Relaxed structures: MgBe2N2

Films of MgBe2N2 with (10-11) faces were cut to different thicknesses. Each has the bulk's composition, and bare surfaces. The in-plane lattice was held at the bulk's, and all atoms relaxed.

MgBe2N2 (P-3m1), relaxed in HSE06:
{"group": "P-3m1", "cell": {"a": 2.931, "c": 5.051}, "sites": [["Be", "2d", "1/3", "2/3", 0.3722], ["Mg", "1a", 0, 0, 0], ["N", "2d", "1/3", "2/3", 0.7225]]}

MgBe2N2 (P-3m1), relaxed in r2SCAN+D3(BJ)-ATM:
{"group": "P-3m1", "cell": {"a": 2.93, "c": 5.043}, "sites": [["Be", "2d", "1/3", "2/3", 0.3719], ["Mg", "1a", 0, 0, 0], ["N", "2d", "1/3", "2/3", 0.7229]]}

The (10-11) surface of MgBe2N2 (P-3m1), 6.8 Å film, relaxed in HSE06:
15
Lattice="2.9311 0 0 -1.4656 5.6526 0 0 0 18.8884" pbc="T T F"
Be 0 4.368 6.738
N 1.466 5.148 7.009
Mg 1.466 1.191 7.111
N 0 2.795 7.324
Be 1.466 3.531 7.874
Be 1.466 5.496 8.773
N 1.466 0.637 9.292
Mg 0 2.278 9.444
N 1.466 3.918 9.596
Be 0 4.712 10.116
Be 1.466 1.024 11.014
N 0 1.761 11.565
Mg 1.466 3.364 11.777
N 0 5.06 11.879
Be 0 0.188 12.151

The (10-11) surface of MgBe2N2 (P-3m1), 6.8 Å film, relaxed in PBEsol:
15
Lattice="2.9382 0 0 -1.4691 5.6687 0 0 0 18.8884" pbc="T T F"
Be 0 4.382 6.728
N 1.469 5.165 7.005
Mg 1.469 1.197 7.103
N 0 2.804 7.319
Be 1.469 3.542 7.872
Be 1.469 5.514 8.77
N 1.469 0.639 9.292
Mg 0 2.284 9.444
N 1.469 3.929 9.596
Be 0 4.724 10.119
Be 1.469 1.027 11.017
N 0 1.764 11.569
Mg 1.469 3.372 11.786
N 0 5.073 11.884
Be 0 0.186 12.16

The (10-11) surface of MgBe2N2 (P-3m1), 6.8 Å film, relaxed in r2SCAN:
15
Lattice="2.9394 0 0 -1.4697 5.664 0 0 0 18.8884" pbc="T T F"
Be 0 4.375 6.725
N 1.47 5.158 7.005
Mg 1.47 1.192 7.101
N 0 2.8 7.321
Be 1.47 3.537 7.868
Be 1.47 5.508 8.771
N 1.47 0.64 9.293
Mg 0 2.282 9.444
N 1.47 3.925 9.596
Be 0 4.72 10.117
Be 1.47 1.028 11.02
N 0 1.765 11.567
Mg 1.47 3.372 11.787
N 0 5.071 11.884
Be 0 0.189 12.163

The (10-11) surface of MgBe2N2 (P-3m1), 6.8 Å film, relaxed in r2SCAN+D3(BJ)-ATM:
15
Lattice="2.9302 0 0 -1.4651 5.6457 0 0 0 18.8884" pbc="T T F"
Be 0 4.361 6.729
N 1.465 5.143 7.009
Mg 1.465 1.188 7.106
N 0 2.789 7.325
Be 1.465 3.525 7.872
Be 1.465 5.492 8.773
N 1.465 0.639 9.293
Mg 0 2.275 9.444
N 1.465 3.911 9.595
Be 0 4.704 10.115
Be 1.465 1.025 11.016
N 0 1.761 11.563
Mg 1.465 3.361 11.782
N 0 5.052 11.88
Be 0 0.189 12.159

The (10-11) surface of MgBe2N2 (P-3m1), 9.1 Å film, relaxed in HSE06:
20
Lattice="2.9311 0 0 -1.4656 5.6526 0 0 0 21.1622" pbc="T T F"
Be 0 4.367 6.741
N 1.466 5.149 7.013
Mg 1.466 1.191 7.112
N 0 2.792 7.325
Be 1.466 3.528 7.876
Be 1.466 5.495 8.776
N 1.466 0.639 9.306
Mg 0 2.267 9.452
N 1.466 3.916 9.587
Be 0 4.718 10.117
Be 1.466 0.976 11.046
N 0 1.779 11.575
Mg 1.466 3.427 11.71
N 0 5.055 11.856
Be 0 0.2 12.386
Be 0 2.167 13.286
N 1.466 2.902 13.837
N 0 0.545 14.149
Mg 0 4.504 14.051
Be 1.466 1.327 14.421

The (10-11) surface of MgBe2N2 (P-3m1), 9.1 Å film, relaxed in PBEsol:
20
Lattice="2.9382 0 0 -1.4691 5.6687 0 0 0 21.1622" pbc="T T F"
Be 0 4.382 6.729
N 1.469 5.166 7.006
Mg 1.469 1.197 7.1
N 0 2.802 7.318
Be 1.469 3.539 7.871
Be 1.469 5.513 8.77
N 1.469 0.641 9.303
Mg 0 2.274 9.449
N 1.469 3.928 9.585
Be 0 4.731 10.116
Be 1.469 0.979 11.046
N 0 1.783 11.578
Mg 1.469 3.437 11.713
N 0 5.069 11.859
Be 0 0.197 12.392
Be 0 2.172 13.291
N 1.469 2.908 13.845
Mg 0 4.514 14.062
N 0 0.545 14.157
Be 1.469 1.329 14.433

The (10-11) surface of MgBe2N2 (P-3m1), 9.1 Å film, relaxed in r2SCAN:
20
Lattice="2.9394 0 0 -1.4697 5.664 0 0 0 21.1622" pbc="T T F"
Be 0 4.374 6.726
N 1.47 5.158 7.006
Mg 1.47 1.191 7.098
N 0 2.796 7.32
Be 1.47 3.532 7.868
Be 1.47 5.506 8.772
N 1.47 0.64 9.303
Mg 0 2.271 9.449
N 1.47 3.922 9.584
Be 0 4.727 10.115
Be 1.47 0.979 11.047
N 0 1.784 11.578
Mg 1.47 3.435 11.713
N 0 5.066 11.859
Be 0 0.2 12.391
Be 0 2.174 13.294
N 1.47 2.91 13.843
Mg 0 4.514 14.064
N 0 0.548 14.156
Be 1.47 1.332 14.436

The (10-11) surface of MgBe2N2 (P-3m1), 9.1 Å film, relaxed in r2SCAN+D3(BJ)-ATM:
20
Lattice="2.9302 0 0 -1.4651 5.6457 0 0 0 21.1622" pbc="T T F"
Be 0 4.359 6.733
N 1.465 5.143 7.013
Mg 1.465 1.187 7.106
N 0 2.785 7.327
Be 1.465 3.521 7.875
Be 1.465 5.49 8.777
N 1.465 0.64 9.307
Mg 0 2.264 9.453
N 1.465 3.908 9.587
Be 0 4.711 10.116
Be 1.465 0.976 11.046
N 0 1.779 11.575
Mg 1.465 3.424 11.709
N 0 5.048 11.856
Be 0 0.198 12.385
Be 0 2.167 13.287
N 1.465 2.902 13.836
N 0 0.544 14.149
Mg 0 4.5 14.056
Be 1.465 1.328 14.429

The (10-11) surface of MgBe2N2 (P-3m1), 11.4 Å film, relaxed in HSE06:
25
Lattice="2.9311 0 0 -1.4656 5.6526 0 0 0 23.436" pbc="T T F"
Be 0 4.367 6.745
N 1.466 5.149 7.017
Mg 1.466 1.19 7.114
N 0 2.791 7.327
Be 1.466 3.527 7.879
Be 1.466 5.494 8.78
N 1.466 0.64 9.31
Mg 0 2.267 9.455
N 1.466 3.913 9.589
Be 0 4.715 10.12
Be 1.466 0.974 11.049
N 0 1.78 11.588
Mg 1.466 3.417 11.718
N 0 5.053 11.848
Be 0 0.206 12.387
Be 0 2.118 13.316
N 1.466 2.92 13.847
Mg 0 4.566 13.981
N 0 0.541 14.126
Be 1.466 1.339 14.656
Be 1.466 3.307 15.557
N 0 4.042 16.109
Mg 1.466 5.643 16.322
N 1.466 1.685 16.419
Be 0 2.467 16.691

The (10-11) surface of MgBe2N2 (P-3m1), 11.4 Å film, relaxed in PBEsol:
25
Lattice="2.9382 0 0 -1.4691 5.6687 0 0 0 23.436" pbc="T T F"
Be 0 4.382 6.73
N 1.469 5.167 7.007
Mg 1.469 1.197 7.099
N 0 2.802 7.317
Be 1.469 3.538 7.871
Be 1.469 5.513 8.771
N 1.469 0.643 9.305
Mg 0 2.274 9.449
N 1.469 3.926 9.584
Be 0 4.729 10.116
Be 1.469 0.979 11.047
N 0 1.785 11.588
Mg 1.469 3.426 11.718
N 0 5.067 11.848
Be 0 0.205 12.389
Be 0 2.124 13.32
N 1.469 2.927 13.852
Mg 0 4.579 13.987
N 0 0.541 14.131
Be 1.469 1.339 14.665
Be 1.469 3.314 15.565
N 0 4.05 16.119
Mg 1.469 5.655 16.337
N 1.469 1.686 16.429
Be 0 2.47 16.706

The (10-11) surface of MgBe2N2 (P-3m1), 11.4 Å film, relaxed in r2SCAN:
25
Lattice="2.9394 0 0 -1.4697 5.664 0 0 0 23.436" pbc="T T F"
Be 0 4.372 6.726
N 1.47 5.156 7.007
Mg 1.47 1.19 7.098
N 0 2.795 7.319
Be 1.47 3.53 7.867
Be 1.47 5.505 8.772
N 1.47 0.64 9.304
Mg 0 2.27 9.449
N 1.47 3.918 9.584
Be 0 4.723 10.115
Be 1.47 0.976 11.047
N 0 1.785 11.588
Mg 1.47 3.423 11.718
N 0 5.062 11.848
Be 0 0.207 12.389
Be 0 2.124 13.321
N 1.47 2.929 13.852
Mg 0 4.577 13.987
N 0 0.543 14.132
Be 1.47 1.342 14.664
Be 1.47 3.317 15.569
N 0 4.052 16.117
Mg 1.47 5.657 16.338
N 1.47 1.691 16.429
Be 0 2.475 16.71

The (10-11) surface of MgBe2N2 (P-3m1), 11.4 Å film, relaxed in r2SCAN+D3(BJ)-ATM:
25
Lattice="2.9302 0 0 -1.4651 5.6457 0 0 0 23.436" pbc="T T F"
Be 0 4.358 6.736
N 1.465 5.142 7.017
Mg 1.465 1.186 7.109
N 0 2.784 7.329
Be 1.465 3.519 7.878
Be 1.465 5.488 8.781
N 1.465 0.639 9.311
Mg 0 2.262 9.456
N 1.465 3.904 9.59
Be 0 4.707 10.12
Be 1.465 0.974 11.049
N 0 1.78 11.588
Mg 1.465 3.412 11.718
N 0 5.045 11.848
Be 0 0.205 12.387
Be 0 2.118 13.316
N 1.465 2.92 13.846
Mg 0 4.562 13.98
N 0 0.54 14.125
Be 1.465 1.337 14.655
Be 1.465 3.306 15.558
N 0 4.041 16.107
Mg 1.465 5.639 16.327
N 1.465 1.683 16.419
Be 0 2.467 16.7

The (10-11) surface of MgBe2N2 (P-3m1), 13.6 Å film, relaxed in HSE06:
30
Lattice="2.9311 0 0 -1.4656 5.6526 0 0 0 25.7098" pbc="T T F"
Be 0 4.366 6.748
N 1.466 5.148 7.02
Mg 1.466 1.19 7.117
N 0 2.791 7.329
Be 1.466 3.526 7.882
Be 1.466 5.493 8.783
N 1.466 0.639 9.314
Mg 0 2.267 9.457
N 1.466 3.912 9.592
Be 0 4.714 10.123
Be 1.466 0.973 11.053
N 0 1.781 11.592
Mg 1.466 3.416 11.721
N 0 5.05 11.85
Be 0 0.203 12.39
Be 0 2.116 13.32
N 1.466 2.922 13.86
Mg 0 4.556 13.989
N 0 0.539 14.118
Be 1.466 1.346 14.657
Be 1.466 3.258 15.587
N 0 4.06 16.118
Mg 0 0.053 16.252
N 1.466 1.68 16.396
Be 0 2.479 16.927
Be 0 4.446 17.828
N 1.466 5.181 18.38
Mg 1.466 1.13 18.593
N 0 2.824 18.69
Be 1.466 3.606 18.962

The (10-11) surface of MgBe2N2 (P-3m1), 13.6 Å film, relaxed in PBEsol:
30
Lattice="2.9382 0 0 -1.4691 5.6687 0 0 0 25.7098" pbc="T T F"
Be 0 4.382 6.729
N 1.469 5.166 7.007
Mg 1.469 1.196 7.1
N 0 2.802 7.316
Be 1.469 3.538 7.871
Be 1.469 5.513 8.771
N 1.469 0.643 9.305
Mg 0 2.274 9.449
N 1.469 3.925 9.584
Be 0 4.728 10.116
Be 1.469 0.979 11.047
N 0 1.786 11.589
Mg 1.469 3.426 11.718
N 0 5.065 11.848
Be 0 0.202 12.39
Be 0 2.124 13.32
N 1.469 2.929 13.862
Mg 0 4.568 13.992
N 0 0.54 14.121
Be 1.469 1.348 14.662
Be 1.469 3.267 15.594
N 0 4.07 16.126
Mg 0 0.052 16.261
N 1.469 1.683 16.404
Be 0 2.482 16.938
Be 0 4.457 17.839
N 1.469 5.193 18.393
Mg 1.469 1.13 18.61
N 0 2.829 18.703
Be 1.469 3.613 18.981

The (10-11) surface of MgBe2N2 (P-3m1), 13.6 Å film, relaxed in r2SCAN:
30
Lattice="2.9394 0 0 -1.4697 5.664 0 0 0 25.7098" pbc="T T F"
Be 0 4.371 6.726
N 1.47 5.155 7.007
Mg 1.47 1.189 7.098
N 0 2.793 7.318
Be 1.47 3.529 7.867
Be 1.47 5.503 8.773
N 1.47 0.639 9.305
Mg 0 2.268 9.449
N 1.47 3.917 9.583
Be 0 4.721 10.115
Be 1.47 0.974 11.048
N 0 1.784 11.589
Mg 1.47 3.422 11.718
N 0 5.059 11.848
Be 0 0.203 12.389
Be 0 2.121 13.321
N 1.47 2.929 13.862
Mg 0 4.566 13.992
N 0 0.54 14.121
Be 1.47 1.35 14.662
Be 1.47 3.267 15.595
N 0 4.071 16.127
Mg 0 0.056 16.261
N 1.47 1.685 16.405
Be 0 2.485 16.937
Be 0 4.459 17.843
N 1.47 5.195 18.392
Mg 1.47 1.135 18.612
N 0 2.833 18.703
Be 1.47 3.617 18.984

The (10-11) surface of MgBe2N2 (P-3m1), 13.6 Å film, relaxed in r2SCAN+D3(BJ)-ATM:
30
Lattice="2.9302 0 0 -1.4651 5.6457 0 0 0 25.7098" pbc="T T F"
Be 0 4.356 6.74
N 1.465 5.14 7.021
Mg 1.465 1.184 7.113
N 0 2.782 7.332
Be 1.465 3.517 7.881
Be 1.465 5.486 8.784
N 1.465 0.638 9.315
Mg 0 2.261 9.459
N 1.465 3.903 9.593
Be 0 4.705 10.123
Be 1.465 0.972 11.053
N 0 1.78 11.592
Mg 1.465 3.411 11.721
N 0 5.041 11.851
Be 0 0.201 12.39
Be 0 2.115 13.319
N 1.465 2.921 13.859
Mg 0 4.551 13.989
N 0 0.537 14.118
Be 1.465 1.345 14.657
Be 1.465 3.257 15.586
N 0 4.06 16.117
Mg 0 0.056 16.251
N 1.465 1.679 16.395
Be 0 2.476 16.925
Be 0 4.445 17.828
N 1.465 5.18 18.378
Mg 1.465 1.132 18.597
N 0 2.822 18.689
Be 1.465 3.606 18.97
